Relaxed structures: InGaZnO4

A uniaxial stress strained InGaZnO4 along [0001]. Positive strain is tensile. Indices refer to the conventional cell of the ordered crystal (R3m). The atoms and the rest of the lattice relaxed, so that the only stress is the imposed one.

InGaZnO4 (R3m), -1.2% uniaxial strain along [0001], relaxed in PBEsol (VASP):
{"group": "R3m", "cell": {"a": 3.331, "c": 25.491}, "sites": [["Ga", "3a", 0, 0, 0.7871], ["In", "3a", 0, 0, 0.0029], ["O", "3a", 0, 0, 0.1213], ["O", "3a", 0, 0, 0.2953], ["O", "3a", 0, 0, 0.7111], ["O", "3a", 0, 0, 0.8641], ["Zn", "3a", 0, 0, 0.2183]]}

InGaZnO4 (R3m), -2.4% uniaxial strain along [0001], relaxed in PBEsol (VASP):
{"group": "R3m", "cell": {"a": 3.345, "c": 25.181}, "sites": [["Ga", "3a", 0, 0, 0.2128], ["In", "3a", 0, 0, 0.9973], ["O", "3a", 0, 0, 0.1355], ["O", "3a", 0, 0, 0.2892], ["O", "3a", 0, 0, 0.7045], ["O", "3a", 0, 0, 0.8785], ["Zn", "3a", 0, 0, 0.7822]]}

InGaZnO4 (R3m), -3.6% uniaxial strain along [0001], relaxed in PBEsol (VASP):
{"group": "R3m", "cell": {"a": 3.36, "c": 24.871}, "sites": [["Ga", "3a", 0, 0, 0.2128], ["In", "3a", 0, 0, 0.9975], ["O", "3a", 0, 0, 0.135], ["O", "3a", 0, 0, 0.2894], ["O", "3a", 0, 0, 0.7044], ["O", "3a", 0, 0, 0.8783], ["Zn", "3a", 0, 0, 0.7827]]}

InGaZnO4 (R3m), -3.6% uniaxial strain along [0001], other dimensions held, relaxed in PBEsol (VASP):
{"group": "R3m", "cell": {"a": 3.318, "c": 24.871}, "sites": [["Ga", "3a", 0, 0, 0.2127], ["In", "3a", 0, 0, 0.9975], ["O", "3a", 0, 0, 0.1351], ["O", "3a", 0, 0, 0.2892], ["O", "3a", 0, 0, 0.7046], ["O", "3a", 0, 0, 0.8785], ["Zn", "3a", 0, 0, 0.7823]]}
